Relaxed structures: V6Ga2C

One point defect at a time was put into V6Ga2C: V vacancy (14-fold site); Ga vacancy; V-on-Ga antisite. The perfect cell has 36 atoms. Its lattice was held, and the atoms relaxed.

V6Ga2C (I4/mmm), relaxed in PBEsol:
{"group": "I4/mmm", "cell": {"a": 5.722, "c": 6.867}, "sites": [["C", "2a", 0, 0, 0], ["Ga", "4d", 0, 0.5, 0.25], ["V", "4e", 0, 0, 0.2853], ["V", "8h", 0.2491, 0.2491, 0]]}

A neutral V vacancy (14-fold site) in V6Ga2C (I4/mmm), 36-atom cell, relaxed in r2SCAN (doubtful: the result may have an error that comes from the set-up or the analysis):
{"group": "I4mm", "cell": {"a": 8.132, "c": 13.852}, "sites": [["C", "2a", 0, 0, 0.498], ["C", "2a", 0, 0, 0.9879], ["C", "4b", 0, 0.5, 0.2481], ["Ga", "8c", 0.2466, 0.2466, 0.3764], ["Ga", "8c", 0.2486, 0.2486, 0.6254], ["V", "2a", 0, 0, 0.1406], ["V", "2a", 0, 0, 0.3563], ["V", "2a", 0, 0, 0.6404], ["V", "4b", 0, 0.5, 0.1064], ["V", "4b", 0, 0.5, 0.3905], ["V", "8d", 0, 0.2413, 0.7546], ["V", "8d", 0, 0.2427, 0.0016], ["V", "8d", 0, 0.2484, 0.501], ["V", "8d", 0, 0.2504, 0.2484]]}

A neutral V vacancy (14-fold site) in V6Ga2C (I4/mmm), 36-atom cell, relaxed in PBEsol (doubtful: the result may have an error that comes from the set-up or the analysis):
{"group": "I4mm", "cell": {"a": 8.093, "c": 13.734}, "sites": [["C", "2a", 0, 0, 0.4984], ["C", "2a", 0, 0, 0.9872], ["C", "4b", 0, 0.5, 0.2485], ["Ga", "8c", 0.2467, 0.2467, 0.3764], ["Ga", "8c", 0.2486, 0.2486, 0.6255], ["V", "2a", 0, 0, 0.1405], ["V", "2a", 0, 0, 0.3561], ["V", "2a", 0, 0, 0.6413], ["V", "4b", 0, 0.5, 0.1061], ["V", "4b", 0, 0.5, 0.3914], ["V", "8d", 0, 0.243, 0.0013], ["V", "8d", 0, 0.2434, 0.7544], ["V", "8d", 0, 0.2477, 0.501], ["V", "8d", 0, 0.2512, 0.2484]]}

A neutral Ga vacancy in V6Ga2C (I4/mmm), 36-atom cell, relaxed in r2SCAN:
{"group": "I-42m", "cell": {"a": 8.132, "c": 13.852}, "sites": [["C", "8i", 0.2454, 0.2454, 0.124], ["Ga", "2b", 0, 0, 0.5], ["Ga", "4c", 0, 0.5, 0], ["Ga", "4d", 0, 0.5, 0.25], ["Ga", "4e", 0, 0, 0.2484], ["V", "8i", 0.2434, 0.2434, 0.4831], ["V", "8i", 0.2479, 0.2479, 0.2665], ["V", "16j", 0.0027, 0.2497, 0.6264], ["V", "16j", 0.0062, 0.2441, 0.8793]]}

A neutral Ga vacancy in V6Ga2C (I4/mmm), 36-atom cell, relaxed in PBEsol:
{"group": "I-42m", "cell": {"a": 8.093, "c": 13.734}, "sites": [["C", "8i", 0.2464, 0.2464, 0.1246], ["Ga", "2b", 0, 0, 0.5], ["Ga", "4c", 0, 0.5, 0], ["Ga", "4d", 0, 0.5, 0.25], ["Ga", "4e", 0, 0, 0.2489], ["V", "8i", 0.2441, 0.2441, 0.4827], ["V", "8i", 0.2482, 0.2482, 0.2676], ["V", "16j", 0.0032, 0.2501, 0.6259], ["V", "16j", 0.0041, 0.2434, 0.8797]]}

A neutral V-on-Ga antisite in V6Ga2C (I4/mmm), 36-atom cell, relaxed in r2SCAN:
{"group": "I-42m", "cell": {"a": 8.132, "c": 13.852}, "sites": [["C", "8i", 0.2479, 0.2479, 0.6272], ["Ga", "2b", 0, 0, 0.5], ["Ga", "4c", 0, 0.5, 0], ["Ga", "4d", 0, 0.5, 0.25], ["Ga", "4e", 0, 0, 0.2426], ["V", "2a", 0, 0, 0], ["V", "8i", 0.2444, 0.2444, 0.4852], ["V", "8i", 0.2464, 0.2464, 0.7686], ["V", "16j", 0.003, 0.2457, 0.3734], ["V", "16j", 0.0035, 0.25, 0.1183]]}

A neutral V-on-Ga antisite in V6Ga2C (I4/mmm), 36-atom cell, relaxed in PBEsol:
{"group": "I-42m", "cell": {"a": 8.093, "c": 13.734}, "sites": [["C", "8i", 0.2487, 0.2487, 0.6267], ["Ga", "2b", 0, 0, 0.5], ["Ga", "4c", 0, 0.5, 0], ["Ga", "4d", 0, 0.5, 0.25], ["Ga", "4e", 0, 0, 0.2432], ["V", "2a", 0, 0, 0], ["V", "8i", 0.2443, 0.2443, 0.4843], ["V", "8i", 0.2476, 0.2476, 0.7689], ["V", "16j", 0.001, 0.2461, 0.3733], ["V", "16j", 0.0031, 0.2497, 0.1186]]}
